Relaxed structures from a DFT study of Y on Ga's site in GaAs (F-43m)

They can include metastable forms and reference structures, such as a clean host or a free molecule. Learned potentials proposed many of the starting structures, and made any amorphous part.

A periodic cell (As64Ga63Y), relaxed in r2SCAN:
128
Lattice="-11.336 0 11.336 0 11.336 11.336 -11.336 11.336 0" pbc="T T T"
Ga -5.657 5.65 0.008
Ga -8.499 5.662 2.837
Ga -2.833 5.667 2.837
Ga -5.666 8.497 2.834
Ga -11.329 14.207 2.877
As -4.249 4.246 4.252
As -7.083 7.081 4.253
As -9.921 9.914 4.253
As -12.754 12.749 4.252
Ga -11.328 5.65 5.679
Ga -5.667 5.662 5.669
Ga -14.169 8.492 5.677
Ga -8.502 8.497 5.67
Ga -2.832 8.495 5.667
Ga -17.002 11.331 5.67
Ga -11.338 11.331 5.672
Ga -5.662 11.323 5.674
Ga -14.171 14.165 5.672
Ga -8.499 14.163 5.674
Ga -11.339 16.992 5.665
As -7.084 4.245 7.086
As -9.918 7.078 7.086
As -4.251 7.08 7.084
As -12.752 9.912 7.088
As -7.083 9.911 7.086
As -15.588 12.747 7.083
As -9.918 12.747 7.088
As -12.754 15.581 7.085
Ga -14.165 5.659 8.507
Ga -8.499 5.667 8.502
Ga -16.995 8.492 8.503
Ga -11.333 8.495 8.504
Ga -5.669 8.495 8.504
Ga -14.171 11.332 8.501
Ga -8.5 11.329 8.503
Ga -2.867 11.335 8.469
Ga -17 14.165 8.501
Ga -11.338 14.165 8.502
Ga -5.666 14.161 8.506
Ga -14.171 16.997 8.501
Ga -8.496 16.988 8.501
As -9.913 4.249 9.919
As -12.75 7.079 9.921
As -7.083 7.078 9.922
As -15.583 9.912 9.919
As -9.917 9.913 9.921
As -4.252 9.91 9.922
As -18.419 12.749 9.917
As -12.752 12.745 9.919
As -7.084 12.746 9.921
As -15.587 15.582 9.918
As -9.917 15.578 9.919
As -12.753 18.414 9.919
Ga -11.333 5.662 11.339
Ga -14.168 8.495 11.338
Ga -8.5 8.495 11.337
Ga -17 11.331 11.334
Ga -11.334 11.33 11.338
Ga -5.668 11.329 11.341
Ga -19.795 14.207 11.343
Ga -14.17 14.165 11.334
Ga -8.499 14.164 11.339
Ga -2.863 14.196 11.335
Ga -17.006 16.992 11.333
Ga -11.335 16.994 11.336
Ga -14.224 19.777 11.346
Y -11.317 22.616 11.354
As -12.753 4.248 12.758
As -15.586 7.079 12.754
As -9.916 7.079 12.755
As -18.418 9.913 12.751
As -12.751 9.913 12.754
As -7.084 9.911 12.756
As -15.583 12.747 12.753
As -9.916 12.746 12.755
As -4.25 12.747 12.759
As -18.396 15.601 12.759
As -12.752 15.578 12.755
As -7.083 15.58 12.757
As -15.618 18.379 12.763
As -9.918 18.414 12.754
As -21.116 12.887 12.892
As -12.918 21.085 12.918
Ga -11.335 8.495 14.172
Ga -19.792 11.339 14.215
Ga -14.169 11.329 14.172
Ga -8.499 11.331 14.173
Ga -16.998 14.163 14.172
Ga -11.332 14.164 14.172
Ga -5.67 14.164 14.174
Ga -19.837 16.998 14.171
Ga -14.171 16.988 14.175
Ga -17.008 19.829 14.174
Ga -11.346 19.776 14.228
Ga -14.221 22.66 14.225
As -12.75 7.078 15.589
As -15.585 9.911 15.589
As -9.916 9.911 15.587
As -12.75 12.745 15.588
As -7.082 12.745 15.59
As -18.391 12.751 15.616
As -21.248 15.601 15.612
As -15.586 15.575 15.593
As -9.915 15.58 15.589
As -18.419 18.409 15.588
As -12.758 18.376 15.625
As -15.615 21.239 15.619
Ga -11.331 11.329 17.005
Ga -14.166 14.161 17.005
Ga -8.498 14.164 17.002
Ga -17.001 16.995 17.007
Ga -19.834 19.829 17
As -12.749 9.91 18.42
As -15.604 12.748 18.404
As -9.913 12.747 18.422
As -18.414 15.575 18.422
As -12.752 15.593 18.409
As -21.244 18.379 18.389
As -15.582 18.408 18.426
As -18.388 21.239 18.393
Ga -11.337 14.195 19.81
Ga -22.661 19.776 19.783
Ga -19.783 22.659 19.786
As -12.868 12.862 21.141
As -21.089 21.084 21.089
As -18.382 18.376 21.249
As -15.599 15.593 21.256
Ga -19.78 19.776 22.661

A periodic cell (As27Ga26Y), relaxed in r2SCAN:
54
Lattice="-8.502 0 8.502 0 8.502 8.502 -8.502 8.502 0" pbc="T T T"
Y -8.109 8.026 0.387
As -4.277 4.29 4.223
As -7.123 7.133 4.206
As -9.948 9.95 4.225
Ga -2.861 2.864 5.639
Ga -5.695 5.712 5.629
Ga -8.535 8.538 5.647
Ga -8.502 2.766 5.745
Ga -11.334 5.666 5.67
As -7.092 4.289 7.065
As -9.93 7.108 7.073
As -4.277 7.105 7.072
As -7.103 9.936 7.071
As -12.776 9.95 7.058
As -9.944 12.778 7.058
Ga -11.257 2.763 8.504
Ga -5.646 2.906 8.473
Ga -2.934 5.618 8.466
Ga -8.512 5.691 8.492
Ga -11.354 8.537 8.472
Ga -5.689 8.517 8.494
Ga -8.532 11.355 8.471
As -9.936 4.286 9.914
As -12.794 7.132 9.884
As -7.091 7.096 9.911
As -9.93 9.936 9.903
As -4.283 9.946 9.907
As -12.769 12.738 9.924
As -7.13 12.811 9.874
As -15.465 10.15 10.04
As -10.209 15.413 10.082
Ga -11.368 5.713 11.311
Ga -5.679 5.677 11.325
Ga -8.506 8.516 11.316
Ga -11.335 11.343 11.34
Ga -5.702 11.392 11.303
Ga -8.527 2.907 11.36
Ga -2.921 8.539 11.373
Ga -14.121 8.601 11.384
Ga -8.585 14.126 11.396
As -9.927 7.107 12.731
As -7.096 9.946 12.723
As -15.58 12.74 12.741
As -12.682 9.929 12.824
As -9.916 12.685 12.829
As -12.756 15.587 12.754
Ga -8.531 5.623 14.075
Ga -5.632 8.542 14.088
Ga -14.165 11.343 14.172
Ga -11.254 8.53 14.254
As -15.414 15.411 15.304
As -12.673 12.681 15.592
As -9.758 9.796 15.75
Ga -14.104 14.123 16.926

A periodic cell (As27Ga26Y, charge +2), relaxed in HSE06:
54
Lattice="-8.502 0 8.502 0 8.502 8.502 -8.502 8.502 0" pbc="T T T"
Ga -5.719 3.026 2.785
Ga -2.994 0.33 2.97
Ga -8.573 5.673 3.005
As -4.26 4.339 4.244
As -7.097 7.126 4.281
As -9.908 10.024 4.347
Ga -5.525 0.326 5.511
Ga -2.8 3.031 5.703
Ga -11.291 5.635 5.715
Ga -5.709 5.676 5.689
Ga -8.517 8.521 5.7
As -7.104 4.214 7.085
As -9.907 7.085 7.099
As -4.302 7.128 7.077
As -12.654 10.026 7.1
As -7.113 9.973 7.09
As -9.852 12.965 7.151
Ga -14.003 5.675 8.436
Ga -5.773 2.732 8.501
Ga -8.512 5.63 8.493
Ga -11.303 8.521 8.49
Ga -5.725 8.522 8.494
Ga -8.513 11.405 8.492
Y -8.508 16.002 8.501
Ga -3.023 5.679 8.554
As -15.721 9.708 9.783
As -7.168 12.959 9.839
As -9.918 4.215 9.903
As -12.721 7.126 9.91
As -7.116 7.085 9.889
As -9.912 9.972 9.896
As -4.369 10.026 9.884
As -12.848 12.641 9.921
As -10.422 15.437 10.406
Ga -8.502 2.731 11.231
Ga -5.733 5.636 11.27
Ga -11.314 5.677 11.299
Ga -14.202 8.536 11.303
Ga -8.508 8.521 11.284
Ga -11.359 11.317 11.343
As -7.115 10.021 12.641
As -9.926 7.129 12.706
As -12.76 9.883 12.747
As -15.587 12.642 12.657
As -12.759 15.489 12.742
As -9.936 12.641 12.834
Ga -8.447 5.68 13.982
Ga -14.165 11.317 14.147
Ga -11.318 8.537 14.191
Ga -8.52 11.228 14.26
As -15.104 15.441 15.09
As -12.677 12.644 15.569
As -9.796 9.705 15.715
Ga -11.249 11.234 16.986

A periodic cell (As27Ga26Y, charge +1, net moment 1 μB), relaxed in HSE06:
54
Lattice="-8.502 0 8.502 0 8.502 8.502 -8.502 8.502 0" pbc="T T T"
Ga -5.693 2.918 2.811
Ga -2.928 0.152 2.91
Ga -8.535 5.626 2.948
As -4.262 4.295 4.24
As -7.096 7.122 4.247
As -9.913 9.975 4.277
Ga -5.59 0.152 5.577
Ga -8.509 2.77 5.744
Ga -2.832 2.909 5.668
Ga -11.317 5.675 5.688
Ga -5.692 5.686 5.661
Ga -8.515 8.525 5.674
As -7.094 4.258 7.081
As -9.913 7.102 7.091
As -4.279 7.114 7.071
As -7.094 9.946 7.083
As -12.723 9.976 7.09
As -9.906 12.823 7.096
Ga -11.261 2.771 8.497
Ga -5.692 2.84 8.498
Ga -14.056 5.628 8.473
Ga -2.948 5.642 8.486
Ga -8.505 5.67 8.499
Ga -11.329 8.526 8.49
Ga -5.689 8.518 8.499
Ga -8.514 11.362 8.49
Y -8.354 16.384 8.653
As -9.921 4.258 9.912
As -12.754 7.122 9.909
As -7.095 7.098 9.909
As -15.582 9.946 9.918
As -9.919 9.945 9.911
As -4.298 9.974 9.9
As -12.796 12.712 9.932
As -7.125 12.837 9.88
As -10.282 15.375 10.244
Ga -8.502 2.837 11.308
Ga -11.34 5.686 11.314
Ga -5.685 5.686 11.317
Ga -8.504 8.517 11.316
Ga -14.155 8.564 11.349
Ga -11.339 11.338 11.345
As -9.93 7.114 12.728
As -7.103 9.972 12.708
As -15.572 12.712 12.708
As -12.722 9.915 12.784
As -9.924 12.68 12.833
As -12.75 15.582 12.757
Ga -8.513 5.642 14.055
Ga -11.295 8.537 14.212
Ga -14.161 11.338 14.167
As -15.261 15.377 15.226
As -12.674 12.68 15.583
As -9.81 9.797 15.7

A periodic cell (As27Ga26Y), relaxed in HSE06:
54
Lattice="-8.502 0 8.502 0 8.502 8.502 -8.502 8.502 0" pbc="T T T"
Ga -5.675 2.858 2.829
Ga -2.881 0.03 2.872
Ga -8.514 5.625 2.895
As -4.255 4.274 4.247
As -7.091 7.107 4.242
As -9.922 9.937 4.248
Ga -5.629 0.03 5.62
Ga -8.505 2.839 5.679
Ga -2.838 2.854 5.662
Ga -11.332 5.677 5.672
Ga -5.675 5.691 5.663
Ga -8.509 8.517 5.665
Ga -5.67 11.342 5.671
As -7.086 4.27 7.08
As -9.919 7.099 7.085
As -4.253 7.103 7.082
As -12.754 9.937 7.08
As -7.089 9.929 7.085
As -9.92 12.77 7.083
Ga -11.327 2.839 8.502
Ga -5.66 2.863 8.492
Ga -14.108 5.624 8.493
Ga -2.901 5.626 8.492
Ga -8.503 5.68 8.501
Ga -11.339 8.517 8.495
Ga -5.67 8.514 8.504
Ga -8.506 11.346 8.498
Y -8.441 16.772 8.561
As -9.923 4.27 9.919
As -12.761 7.106 9.914
As -7.087 7.098 9.917
As -9.919 9.929 9.915
As -4.258 9.939 9.918
As -12.775 12.736 9.919
As -7.095 12.776 9.91
As -15.505 10.044 9.997
As -10.13 15.407 10.108
Ga -8.508 2.862 11.342
Ga -11.34 5.691 11.331
Ga -5.673 5.678 11.33
Ga -8.5 8.514 11.334
Ga -11.333 11.342 11.334
Ga -14.148 8.543 11.357
As -7.088 9.939 12.748
As -15.585 12.736 12.73
As -9.921 7.104 12.753
As -12.739 9.934 12.767
As -9.919 12.727 12.788
As -12.753 15.597 12.753
Ga -8.508 5.626 14.104
Ga -11.333 8.537 14.173
As -15.394 15.406 15.378
As -9.945 9.978 15.565
As -12.718 12.726 15.588

A periodic cell (As27Ga26Y, charge -2), relaxed in HSE06:
54
Lattice="-8.502 0 8.502 0 8.502 8.502 -8.502 8.502 0" pbc="T T T"
Ga -8.542 5.692 2.849
Ga -2.842 0.059 2.868
Ga -5.651 2.894 2.859
As -7.087 7.129 4.221
As -4.215 4.322 4.267
As -9.9 9.998 4.262
Ga -14.073 8.543 5.638
Ga -8.515 2.872 5.656
Ga -2.79 2.939 5.717
Ga -11.335 5.684 5.665
Ga -5.654 5.733 5.674
Ga -8.509 8.524 5.656
Ga -7.506 13.319 6.535
As -7.083 4.288 7.081
As -9.922 7.112 7.084
As -4.212 7.174 7.088
As -12.715 9.977 7.084
As -7.09 9.954 7.061
As -9.997 12.876 7.239
Y -0.967 7.308 7.324
Ga -5.843 2.68 8.506
Ga -11.32 2.893 8.494
Ga -8.511 5.689 8.514
Ga -11.32 8.547 8.522
Ga -5.679 8.56 8.5
Ga -8.461 11.416 8.498
Ga -14.027 5.697 8.57
Ga -11.589 14.089 8.707
As -15.91 9.664 9.599
As -7.111 7.151 9.922
As -9.886 9.958 9.936
As -4.246 9.974 9.924
As -7.056 12.824 9.948
As -9.907 4.286 9.968
As -12.676 7.143 9.996
As -12.976 12.644 9.951
As -10.045 15.555 9.997
Ga -14.329 8.594 11.14
Ga -16.897 11.231 11.203
Ga -5.734 5.69 11.334
Ga -11.36 11.353 11.296
Ga -11.233 5.784 11.444
Ga -8.54 8.527 11.407
As -12.873 9.952 12.594
As -15.637 12.754 12.646
As -9.939 12.759 12.741
As -12.744 15.596 12.717
As -7.055 9.954 12.768
As -9.767 7.066 12.936
Ga -11.385 8.699 13.949
Ga -14.2 11.371 14.087
As -9.945 10.002 15.557
As -12.747 12.749 15.562
As -15.311 15.693 15.671

A periodic cell (As27Ga26Y, charge -4), relaxed in HSE06:
54
Lattice="-8.502 0 8.502 0 8.502 8.502 -8.502 8.502 0" pbc="T T T"
Ga -5.642 2.902 2.847
Ga -8.556 5.728 2.834
As -4.217 4.37 4.236
As -7.075 7.134 4.232
As -9.936 9.99 4.246
Ga -8.512 8.537 5.644
Ga -2.846 2.934 5.701
Ga -5.648 5.736 5.701
Ga -14.141 8.494 5.65
Ga -7.579 13.383 6.591
As -7.086 4.282 7.053
As -9.925 7.117 7.08
Y -1.225 7.216 7.125
As -7.066 9.932 7.066
As -12.762 9.96 7.055
As -4.242 7.1 7.159
As -10.082 12.833 7.253
Ga -11.281 2.856 8.434
Ga -8.438 11.452 8.445
Ga -5.853 2.693 8.511
Ga -8.507 5.671 8.507
Ga -14.094 5.773 8.52
Ga -5.654 8.508 8.499
Ga -11.332 8.572 8.508
Ga -11.661 14.06 8.759
As -15.895 9.697 9.661
As -9.942 4.294 9.948
As -7.089 7.133 9.906
As -9.864 9.972 9.899
As -4.246 9.984 9.894
As -7.062 12.847 9.943
As -10.021 15.551 9.908
As -12.703 7.176 9.972
As -12.969 12.571 10.022
Ga -14.281 8.653 11.204
Ga -16.923 11.28 11.223
Ga -5.743 5.663 11.348
Ga -2.841 8.522 11.311
Ga -11.323 11.314 11.337
Ga -11.22 5.84 11.41
Ga -8.524 8.529 11.352
As -12.767 9.939 12.699
As -7.058 9.956 12.738
As -15.649 12.765 12.707
As -12.756 15.602 12.71
As -9.599 6.989 12.795
As -9.917 12.77 12.753
Ga -11.187 8.729 14.016
Ga -14.182 11.373 14.099
Ga -8.524 11.337 14.17
Ga -11.348 14.186 14.161
As -12.758 12.772 15.583
As -15.481 15.757 15.696
As -9.63 10.017 15.818

A periodic cell (As27Ga26Y, charge -3, net moment 1 μB), relaxed in HSE06:
54
Lattice="-8.502 0 8.502 0 8.502 8.502 -8.502 8.502 0" pbc="T T T"
Ga -2.841 0.034 2.838
Ga -5.653 2.902 2.851
As -7.082 7.128 4.227
As -4.213 4.341 4.251
As -9.917 9.99 4.253
Ga -8.504 2.867 5.673
Ga -2.819 2.928 5.708
Ga -11.341 5.684 5.663
Ga -5.644 5.739 5.686
Ga -14.114 8.506 5.653
Ga -8.508 8.529 5.652
Ga -7.551 13.341 6.567
As -7.072 4.294 7.076
As -9.922 7.115 7.082
As -4.221 7.16 7.106
As -7.075 9.935 7.07
As -12.741 9.964 7.067
Y -1.129 7.216 7.21
As -10.041 12.833 7.251
Ga -5.837 2.689 8.514
Ga -11.299 2.881 8.462
Ga -14.077 5.745 8.534
Ga -8.504 5.688 8.513
Ga -5.656 8.533 8.505
Ga -11.324 8.562 8.514
Ga -8.444 11.425 8.476
Ga -11.624 14.09 8.733
As -15.895 9.687 9.634
As -7.089 7.142 9.917
As -9.874 9.964 9.92
As -4.242 9.983 9.915
As -7.063 12.839 9.944
As -9.918 4.29 9.958
As -12.696 7.159 9.973
As -12.96 12.611 9.987
As -10.02 15.566 9.95
Ga -14.305 8.621 11.175
Ga -16.904 11.254 11.219
Ga -5.731 5.673 11.344
Ga -11.338 11.328 11.326
Ga -8.553 14.211 11.343
Ga -11.236 5.813 11.415
Ga -8.522 8.529 11.373
As -12.824 9.935 12.655
As -15.638 12.758 12.681
As -12.748 15.6 12.716
As -7.054 9.954 12.759
As -9.925 12.763 12.753
As -9.718 7.063 12.854
Ga -11.269 8.722 13.984
Ga -14.191 11.37 14.103
As -9.815 9.997 15.649
As -12.755 12.766 15.574
As -15.429 15.728 15.681

A periodic cell (As27Ga26Y, charge -1, net moment 1 μB), relaxed in HSE06:
54
Lattice="-8.502 0 8.502 0 8.502 8.502 -8.502 8.502 0" pbc="T T T"
Ga -2.873 0.028 2.901
Ga -5.638 2.887 2.864
Ga -8.483 5.669 2.908
As -4.219 4.319 4.285
As -7.05 7.117 4.275
As -9.914 9.95 4.281
Ga -5.603 0.029 5.632
Ga -8.464 2.928 5.66
Ga -2.799 2.91 5.704
Ga -11.33 5.676 5.676
Ga -5.614 5.736 5.729
Ga -8.494 8.514 5.681
Ga -5.646 11.314 5.679
As -7.038 4.287 7.108
As -9.911 7.094 7.095
As -7.079 9.931 7.117
As -12.722 9.95 7.092
As -9.875 12.868 7.13
As -4.2 7.158 7.172
Y -0.918 7.599 7.588
Ga -11.346 2.926 8.538
Ga -14.097 5.67 8.524
Ga -8.492 5.674 8.514
Ga -11.323 8.515 8.512
Ga -14.326 11.169 8.526
Ga -8.478 11.381 8.526
Ga -5.656 8.518 8.56
Ga -11.483 14.086 8.686
As -15.878 9.636 9.629
As -7.072 7.093 9.932
As -9.886 9.932 9.928
As -4.234 9.965 9.948
As -12.875 12.593 9.943
As -7.062 12.801 9.944
As -9.899 4.285 9.967
As -12.728 7.117 9.957
As -10.033 15.499 10.12
Ga -14.3 8.586 11.207
Ga -16.98 11.172 11.182
Ga -8.442 8.519 11.348
Ga -14.177 14.139 11.328
Ga -11.275 5.737 11.394
Ga -11.325 11.315 11.36
As -15.563 12.596 12.632
As -12.806 9.897 12.701
As -12.763 15.575 12.746
As -9.828 7.159 12.807
As -7.055 9.966 12.772
As -9.917 12.758 12.758
Ga -16.817 14.088 14.028
Ga -11.326 8.672 14.179
As -15.39 15.505 15.482
As -9.912 10.179 15.592
As -12.75 12.758 15.59

A periodic cell (As27Ga26Y, charge +2), relaxed in DD-RSH-CAM:
54
Lattice="-8.502 0 8.502 0 8.502 8.502 -8.502 8.502 0" pbc="T T T"
Ga -0.003 2.717 2.717
Ga -5.731 3.045 2.775
Ga -3.006 0.357 2.979
Ga -8.579 5.673 3.016
As -4.26 4.34 4.243
As -7.098 7.13 4.282
As -9.904 10.033 4.358
Ga -5.514 0.353 5.501
Ga -2.789 3.048 5.713
Ga -11.291 5.63 5.715
Ga -5.708 5.678 5.687
Ga -8.518 8.519 5.704
As -7.102 4.217 7.082
As -9.908 7.08 7.098
As -4.304 7.132 7.076
As -12.643 10.036 7.105
As -7.109 9.979 7.087
As -9.843 12.992 7.161
Ga -13.991 5.676 8.429
Ga -5.785 2.719 8.498
Ga -8.512 5.627 8.493
Ga -11.298 8.52 8.491
Ga -5.728 8.52 8.494
Ga -2.733 11.219 8.486
Ga -8.513 11.406 8.492
Y -8.505 15.938 8.503
Ga -3.034 5.68 8.56
As -15.745 9.679 9.759
As -7.179 12.987 9.827
As -9.921 4.217 9.905
As -12.72 7.129 9.909
As -7.115 7.08 9.889
As -9.915 9.979 9.899
As -4.381 10.037 9.878
As -12.859 12.631 9.918
As -10.435 15.449 10.42
Ga -5.732 5.631 11.27
Ga -11.315 5.679 11.301
Ga -14.206 8.535 11.299
Ga -8.508 8.519 11.28
Ga -11.362 11.322 11.346
As -7.121 10.031 12.629
As -15.589 12.632 12.646
As -9.926 7.133 12.705
As -12.76 9.884 12.747
As -12.759 15.486 12.743
As -9.934 12.63 12.845
Ga -8.441 5.681 13.972
Ga -14.162 11.322 14.143
Ga -11.314 8.536 14.196
Ga -8.518 11.214 14.274
As -15.09 15.452 15.075
As -12.666 12.632 15.572
As -9.771 9.671 15.741

A periodic cell (As27Ga26Y, charge +1, net moment 1 μB), relaxed in DD-RSH-CAM:
54
Lattice="-8.502 0 8.502 0 8.502 8.502 -8.502 8.502 0" pbc="T T T"
Ga -5.697 2.926 2.806
Ga -2.93 0.16 2.911
Ga -8.538 5.625 2.953
As -4.262 4.296 4.24
As -7.097 7.126 4.244
As -9.911 9.978 4.279
Ga -5.589 0.161 5.574
Ga -2.829 2.913 5.67
Ga -11.318 5.678 5.687
Ga -5.693 5.688 5.658
Ga -8.514 8.525 5.674
Ga -8.51 2.761 5.753
As -7.095 4.259 7.079
As -9.913 7.102 7.091
As -4.281 7.116 7.068
As -7.095 9.947 7.083
As -12.721 9.98 7.092
As -9.904 12.829 7.098
Ga -11.252 2.763 8.497
Ga -5.697 2.837 8.496
Ga -14.051 5.626 8.469
Ga -2.952 5.643 8.483
Ga -8.505 5.67 8.499
Ga -11.329 8.526 8.491
Ga -5.69 8.518 8.498
Ga -8.514 11.364 8.49
Y -8.342 16.348 8.664
As -9.923 4.259 9.911
As -12.757 7.125 9.909
As -7.095 7.098 9.909
As -15.597 9.935 9.903
As -9.92 9.947 9.91
As -4.303 9.979 9.897
As -12.799 12.711 9.934
As -7.13 12.848 9.875
As -10.29 15.373 10.249
Ga -8.503 2.835 11.304
Ga -11.343 5.688 11.313
Ga -5.684 5.69 11.319
Ga -8.505 8.518 11.315
Ga -14.158 8.568 11.346
Ga -11.339 11.339 11.346
As -9.933 7.116 12.726
As -7.106 9.978 12.704
As -15.571 12.71 12.705
As -12.72 9.914 12.786
As -9.925 12.674 12.84
As -12.749 15.587 12.757
Ga -8.515 5.643 14.052
Ga -11.288 8.539 14.219
Ga -14.161 11.339 14.167
As -15.256 15.376 15.219
As -12.667 12.674 15.582
As -9.788 9.774 15.723

A periodic cell (As27Ga26Y), relaxed in DD-RSH-CAM:
54
Lattice="-8.502 0 8.502 0 8.502 8.502 -8.502 8.502 0" pbc="T T T"
Ga -5.676 2.861 2.828
Ga -2.882 0.036 2.872
Ga -8.514 5.625 2.897
As -4.255 4.274 4.247
As -7.091 7.109 4.24
As -9.921 9.939 4.249
Ga -5.629 0.036 5.619
Ga -8.504 2.835 5.683
Ga -2.837 2.856 5.663
Ga -11.333 5.678 5.672
Ga -5.675 5.692 5.661
Ga -8.509 8.517 5.665
As -7.086 4.272 7.078
As -9.919 7.1 7.085
As -4.253 7.105 7.08
As -12.752 9.939 7.081
As -7.089 9.929 7.085
As -9.919 12.772 7.084
Ga -11.322 2.836 8.504
Ga -5.663 2.862 8.489
Ga -14.106 5.624 8.493
Ga -2.903 5.625 8.49
Ga -8.503 5.681 8.501
Ga -11.339 8.517 8.495
Ga -5.67 8.514 8.504
Ga -8.506 11.346 8.498
Y -8.436 16.751 8.566
As -9.924 4.272 9.919
As -12.762 7.108 9.914
As -7.086 7.098 9.918
As -9.919 9.929 9.915
As -4.26 9.942 9.916
As -12.778 12.734 9.92
As -7.096 12.779 9.909
As -15.514 10.038 9.988
As -10.135 15.406 10.111
Ga -8.511 2.861 11.339
Ga -11.341 5.692 11.331
Ga -5.672 5.678 11.331
Ga -8.5 8.514 11.334
Ga -11.333 11.343 11.334
Ga -14.15 8.546 11.355
As -7.089 9.942 12.746
As -15.585 12.735 12.728
As -9.922 7.106 12.753
As -12.738 9.935 12.768
As -9.92 12.725 12.791
As -12.753 15.599 12.753
Ga -8.511 5.626 14.101
Ga -11.329 8.539 14.178
Ga -14.172 11.343 14.173
As -15.391 15.404 15.373
As -9.931 9.966 15.579
As -12.715 12.724 15.587

A periodic cell (As27Ga26Y, charge -2), relaxed in DD-RSH-CAM:
54
Lattice="-8.502 0 8.502 0 8.502 8.502 -8.502 8.502 0" pbc="T T T"
Ga -2.846 0.07 2.876
Ga -5.653 2.896 2.858
Ga -8.539 5.688 2.858
As -7.086 7.133 4.225
As -4.217 4.321 4.269
As -9.895 10.003 4.268
Ga -14.066 8.549 5.633
Ga -8.508 2.878 5.654
Ga -2.784 2.949 5.718
Ga -11.333 5.685 5.669
Ga -5.647 5.739 5.676
Ga -8.51 8.521 5.661
Ga -7.508 13.329 6.53
As -7.08 4.295 7.08
As -9.924 7.112 7.091
As -4.203 7.181 7.089
As -12.709 9.982 7.085
As -7.09 9.958 7.057
As -9.991 12.889 7.24
Y -0.963 7.318 7.339
Ga -5.858 2.666 8.498
Ga -11.325 2.898 8.496
Ga -8.512 5.687 8.518
Ga -11.319 8.551 8.524
Ga -5.678 8.563 8.496
Ga -8.457 11.417 8.496
Ga -14.016 5.691 8.577
Ga -11.596 14.09 8.711
As -15.938 9.632 9.569
As -7.11 7.154 9.918
As -9.882 9.96 9.938
As -4.249 9.978 9.925
As -12.992 12.634 9.949
As -7.058 12.829 9.947
As -9.912 4.289 9.972
As -12.668 7.143 10.001
As -10.05 15.555 10.013
Ga -14.34 8.589 11.127
Ga -16.901 11.217 11.188
Ga -5.738 5.692 11.334
Ga -11.363 11.354 11.291
Ga -8.538 8.522 11.41
Ga -11.228 5.783 11.457
As -12.877 9.945 12.584
As -15.654 12.753 12.638
As -9.946 12.756 12.742
As -12.742 15.59 12.715
As -7.053 9.955 12.766
As -9.735 7.04 12.952
Ga -11.376 8.688 13.94
Ga -14.201 11.369 14.078
As -9.946 10.01 15.554
As -12.751 12.745 15.552
As -15.304 15.699 15.678

A periodic cell (As27Ga26Y, charge -4), relaxed in DD-RSH-CAM:
54
Lattice="-8.502 0 8.502 0 8.502 8.502 -8.502 8.502 0" pbc="T T T"
Ga -2.845 0.029 2.817
Ga -5.639 2.903 2.849
Ga -8.552 5.723 2.845
As -4.22 4.369 4.241
As -7.073 7.138 4.233
As -9.928 9.995 4.246
Ga -14.141 8.497 5.647
Ga -8.514 8.534 5.647
Ga -2.842 2.935 5.701
Ga -11.345 5.691 5.659
Ga -5.643 5.742 5.702
Ga -7.586 13.385 6.591
As -7.082 4.284 7.057
As -9.924 7.117 7.088
As -4.223 7.123 7.139
Y -1.217 7.199 7.143
As -7.067 9.931 7.063
As -12.762 9.964 7.053
As -10.077 12.833 7.258
Ga -8.43 11.447 8.447
Ga -5.863 2.679 8.51
Ga -8.506 5.666 8.51
Ga -14.087 5.763 8.531
Ga -5.646 8.514 8.495
Ga -11.332 8.578 8.506
Ga -11.663 14.075 8.764
As -15.924 9.671 9.638
As -9.947 4.292 9.947
As -7.087 7.135 9.899
As -9.861 9.972 9.898
As -4.248 9.991 9.896
As -7.065 12.846 9.948
As -10.01 15.56 9.921
As -12.697 7.18 9.974
As -12.976 12.565 10.017
Ga -14.292 8.652 11.194
Ga -16.923 11.271 11.212
Ga -5.745 5.665 11.344
Ga -11.32 11.313 11.335
Ga -11.224 5.835 11.418
Ga -8.52 8.534 11.354
As -12.775 9.934 12.694
As -7.055 9.96 12.735
As -15.665 12.769 12.703
As -12.759 15.599 12.707
As -9.592 6.985 12.811
As -9.922 12.768 12.757
Ga -11.169 8.736 14.004
Ga -14.188 11.375 14.098
Ga -8.519 11.334 14.167
As -12.759 12.775 15.57
As -15.478 15.758 15.71
As -9.643 10.001 15.809
Ga -11.292 11.359 16.935

A periodic cell (As27Ga26Y, charge -3, net moment 1 μB), relaxed in DD-RSH-CAM:
54
Lattice="-8.502 0 8.502 0 8.502 8.502 -8.502 8.502 0" pbc="T T T"
Ga -2.845 0.045 2.847
Ga -5.654 2.903 2.852
Ga -8.55 5.705 2.852
As -7.08 7.133 4.227
As -4.216 4.339 4.254
As -9.909 9.995 4.255
Ga -14.109 8.51 5.649
Ga -8.499 2.868 5.672
Ga -2.815 2.931 5.707
Ga -11.337 5.687 5.666
Ga -5.638 5.744 5.685
Ga -8.509 8.526 5.655
Ga -7.556 13.349 6.568
As -7.065 4.298 7.078
As -9.922 7.115 7.091
As -4.207 7.173 7.095
As -7.073 9.937 7.065
As -12.739 9.97 7.068
Y -1.124 7.209 7.223
As -10.035 12.835 7.254
Ga -5.85 2.674 8.513
Ga -11.306 2.883 8.463
Ga -14.068 5.737 8.541
Ga -8.503 5.683 8.515
Ga -5.651 8.539 8.501
Ga -11.325 8.566 8.514
Ga -8.437 11.422 8.477
Ga -11.625 14.098 8.737
As -15.926 9.66 9.607
As -7.087 7.143 9.911
As -9.871 9.964 9.921
As -4.244 9.989 9.916
As -7.065 12.841 9.947
As -9.92 4.29 9.959
As -12.691 7.162 9.976
As -12.97 12.606 9.982
As -10.015 15.573 9.966
Ga -14.317 8.621 11.16
Ga -16.904 11.245 11.207
Ga -5.734 5.675 11.343
Ga -11.34 11.329 11.321
Ga -11.239 5.807 11.422
Ga -8.519 8.528 11.376
As -12.832 9.933 12.645
As -15.658 12.764 12.677
As -12.749 15.594 12.715
As -7.052 9.956 12.758
As -9.931 12.759 12.755
As -9.702 7.044 12.866
Ga -11.261 8.724 13.973
Ga -14.197 11.373 14.097
As -12.755 12.765 15.563
As -9.813 9.992 15.652
As -15.422 15.733 15.693
